Relaxed structures: BeCl2

The crystal structure of BeCl2 was changed from Ibam to fluorite or octahedral (1T). The composition was held, and the atoms and the lattice relaxed within each structure's symmetry.

BeCl2 (Fm-3m), unstable to distortion according to a learned potential, relaxed in r2SCAN+D3(BJ) (VASP):
{"group": "Fm-3m", "cell": {"a": 5.952}, "sites": [["Be", "4a", 0, 0, 0], ["Cl", "8c", 0.25, 0.25, 0.25]]}

BeCl2 (Fm-3m), unstable to distortion according to a learned potential, relaxed in rev-vdW-DF2 (Quantum ESPRESSO):
{"group": "Fm-3m", "cell": {"a": 5.962}, "sites": [["Be", "4a", 0, 0, 0], ["Cl", "8c", 0.25, 0.25, 0.25]]}

BeCl2 (Fm-3m), unstable to distortion according to a learned potential, relaxed in LDA (VASP):
{"group": "Fm-3m", "cell": {"a": 5.871}, "sites": [["Be", "4a", 0, 0, 0], ["Cl", "8c", 0.25, 0.25, 0.25]]}

BeCl2 (P-3m1), relaxed in r2SCAN+D3(BJ) (VASP):
{"group": "P-3m1", "cell": {"a": 3.239, "c": 5.686}, "sites": [["Be", "1a", 0, 0, 0], ["Cl", "2d", "1/3", "2/3", 0.2203]]}

BeCl2 (P-3m1), relaxed in rev-vdW-DF2 (Quantum ESPRESSO):
{"group": "P-3m1", "cell": {"a": 3.247, "c": 5.672}, "sites": [["Be", "1a", 0, 0, 0], ["Cl", "2d", "1/3", "2/3", 0.2218]]}

BeCl2 (P-3m1), relaxed in LDA (VASP):
{"group": "P-3m1", "cell": {"a": 3.192, "c": 5.596}, "sites": [["Be", "1a", 0, 0, 0], ["Cl", "2d", "1/3", "2/3", 0.2223]]}
